Crystal record: Ta4SiC3 (Pm-3m)

Ta4SiC3 was built from TaC (Fm-3m) by replacing 25% of the C by Si in an ordered pattern.

Method
PBE: plane-wave DFT, gave the structure
MACE-MPA-0: machine-learned potential, relaxed for itself

Computing times, on virtual CPUs of a shared Intel Xeon (Granite Rapids) server
Method | k-points | One run
PBE | 9×9×9 | 21 s on 1 CPU
MACE-MPA-0 | n/a | under 1 s on 1 CPU
One run is the wall time to compute the 8-atom cell from scratch, at fixed geometry with those k-points, plus any analysis of its bands, orbitals and charges, which differs between methods.

A machine-learned potential finds that this structure, once disturbed, distorts and gains at least 10 meV per atom. The density of states is a broadened average over interpolated bands, and can be 20% or more from the value at the Fermi level itself. The formation energy's elemental references include diamond-cubic C.

Structure
The crystal is cubic, Pm-3m (No. 221), with a = 4.661 Å. Its sites are Si 1b (1/2, 1/2, 1/2); C 3d (0, 0, 1/2); Ta 1a (0, 0, 0), 3c (0, 1/2, 1/2).

Properties
Formation energy (eV/atom): PBE gives −0.134, MACE-MPA-0 gives −0.191
Volume per atom (Å³): PBE gives 12.66, MACE-MPA-0 gives 12.38
Bulk modulus (GPa): PBE gives 258, MACE-MPA-0 gives 310
Density of states within 0.4 eV of E_F (states/eV per atom): PBE gives 0.39
Shear modulus (GPa): PBE gives 157, MACE-MPA-0 gives 189
Debye temperature from elasticity (K): PBE gives 494, MACE-MPA-0 gives 540

It has no band gap in PBE, and the states at the Fermi level are mainly Ta d.

Stability
At 0 K, PBE finds no imaginary vibration at the zone centre.